Crystal record: Fe2CoNiB4 (Amm2)

The starting structure is that of NiB (Cmcm), with 1/2 of the Ni replaced by Fe and 1/4 of the Ni replaced by Co in one ordered arrangement.

Structure relaxed by PBEsol in the program VASP. Also run on that structure: r2SCAN (VASP) and MGGAC (VASP). Relaxed separately: the machine-learned potential PET-OMat-S.

Computing times, on virtual CPUs of a shared Intel Xeon server
Method | k-points | One run
PBEsol (VASP) | 6×14×14 | not given
r2SCAN (VASP) | 6×14×14 | not given
MGGAC (VASP) | 6×14×14 | not given
PET-OMat-S | n/a | under 1 s on 1 CPU
PBEsol+DMFT (w2dynamics) | 16×16×6 | 13 min on 8 CPUs
One run is the wall time to compute the 8-atom cell from scratch, at fixed geometry with those k-points, plus any analysis of its bands, orbitals and charges, which differs between methods. DMFT's k-points and times are for primitive cells, which can have fewer atoms, and one run covers its bands and all the iterations of its loop.

MGGAC is a meta-GGA whose exchange comes from a model hole and depends on the kinetic energy density alone. The density of states is a broadened average over interpolated bands, and can be 20% or more from the value at the Fermi level itself. The spins were started parallel, and another order may lie lower.

Orthorhombic, Amm2 (No. 38), with a = 6.013 Å, b = 2.830 Å, c = 7.228 Å
B 2b (1/2, 0, 0.575), 4c (0.255, 0, 0.427), 2a (0, 0, 0.572)
Fe 4c (0.245, 0, 0.140)
Co 2b (1/2, 0, 0.862)
Ni 2a (0, 0, 0.858)

Formation energy (eV/atom): PBEsol gives −0.433, PET-OMat-S gives −0.334
Spin moment per atom (μB): PBEsol gives 0.15, r2SCAN gives 0.23, MGGAC gives 0.44
Volume per atom (Å³): PBEsol gives 7.69, PET-OMat-S gives 7.90
Bulk modulus (GPa): PET-OMat-S gives 271
Density of states at E_F (states/eV per atom): PBEsol gives 0.38, r2SCAN gives 0.34, MGGAC gives 0.43

It has no band gap in PBEsol, and the states at the Fermi level are mainly Fe d and Co d. Dynamical mean-field theory (PBEsol+DMFT in w2dynamics; U = 7.3 eV and J = 0.88 eV on Co d; U = 6.6 eV and J = 0.82 eV on Fe d; U = 8.5 eV and J = 0.93 eV on Ni d) describes the paramagnet at 600 K. Such results depend on U and J. The paramagnet is a metal whose quasiparticles are damped, so its mass enhancement is rough. It has a mass enhancement of 1.9 and no large unscreened d moment.

At 0 K, PET-OMat-S finds no imaginary vibration in a supercell of 64 atoms.